Relaxed structures: MgSiO3

In MgSiO3, one O atom in 24 was replaced by F or Cl. All runs used one cell of 40 atoms, in which the atoms and the lattice relaxed.

F substituting for O in MgSiO3 (R3c), 1 in 24, spin-polarized, relaxed in r2SCAN (VASP):
40
Lattice="-0.0044 -5.5659 -4.2242 -4.9156 2.8497 -4.3224 4.805 2.7902 -4.2285" pbc="T T T"
Mg -0.045 0.115 -11.045
O 0.438 -1.379 -9.52
O -1.493 0.25 -9.547
O 0.855 1.149 -9.541
Mg -0.106 2.824 -9.037
Mg 2.352 -1.358 -8.871
Mg -2.491 -1.341 -8.876
Si -0.068 0.066 -8.298
O -0.663 1.532 -7.518
O -2.958 -2.714 -7.399
O 3.822 -1.164 -7.39
O -1.051 -1.082 -7.375
O -3.438 -0.234 -7.4
O 1.385 -0.196 -7.41
O 1.342 3.053 -7.401
O -0.989 4.012 -7.42
O 1.887 -2.692 -7.238
Mg -2.516 1.402 -6.798
Mg -0.065 -2.722 -6.745
Mg 2.405 1.41 -6.677
Si -0.171 2.91 -6.321
Si -2.445 -1.367 -6.159
Si 2.425 -1.43 -6.079
F 0.64 1.607 -5.539
O -1.601 2.6 -5.377
O -1.468 -2.5 -5.265
O 2.927 -0.037 -5.312
O -1.971 0.077 -5.281
O -3.931 1.694 -5.256
O 3.353 2.638 -5.34
O 0.527 -4.097 -5.227
O 0.922 -1.645 -5.188
Mg -0.059 -0.02 -4.602
Si -2.461 1.422 -4.065
Si 0.006 -2.788 -4.004
Si 2.406 1.407 -3.757
O -0.939 1.217 -3.267
O -0.501 -1.371 -3.113
O 1.399 0.226 -3.002
Si 0.04 0.009 -1.837

F substituting for O in MgSiO3 (R3c), 1 in 24, spin-polarized, relaxed in PBE (VASP):
40
Lattice="-0.0051 -5.6173 -4.272 -4.9955 2.9039 -4.4088 4.8501 2.8249 -4.2875" pbc="T T T"
Mg -0.076 0.155 -11.206
O 0.426 -1.358 -9.665
O -1.544 0.28 -9.699
O 0.832 1.202 -9.701
Mg -0.146 2.877 -9.177
Mg -2.536 -1.331 -9.006
Mg 2.365 -1.347 -8.989
Si -0.083 0.09 -8.411
O -0.69 1.571 -7.637
O -3.025 -2.713 -7.528
O 3.862 -1.17 -7.501
O -1.081 -1.073 -7.493
O -3.494 -0.196 -7.533
O 1.377 -0.161 -7.54
O 1.333 3.105 -7.518
O -1.023 4.081 -7.544
O 1.894 -2.704 -7.34
Mg -2.56 1.442 -6.902
Mg -0.089 -2.738 -6.836
Mg 2.421 1.434 -6.791
Si -0.192 2.969 -6.418
Si -2.488 -1.366 -6.243
Si 2.445 -1.456 -6.129
F 0.651 1.658 -5.603
O -1.64 2.659 -5.491
O -1.513 -2.513 -5.364
O 2.943 -0.03 -5.393
O -2.012 0.096 -5.372
O -4.001 1.726 -5.351
O 3.377 2.672 -5.431
O 0.535 -4.13 -5.294
O 0.918 -1.651 -5.263
Mg -0.089 -0.013 -4.659
Si -2.51 1.451 -4.12
Si 0.021 -2.817 -4.034
Si 2.43 1.424 -3.795
O -0.981 1.262 -3.35
O -0.516 -1.389 -3.166
O 1.397 0.233 -3.046
Si 0.053 0.001 -1.827
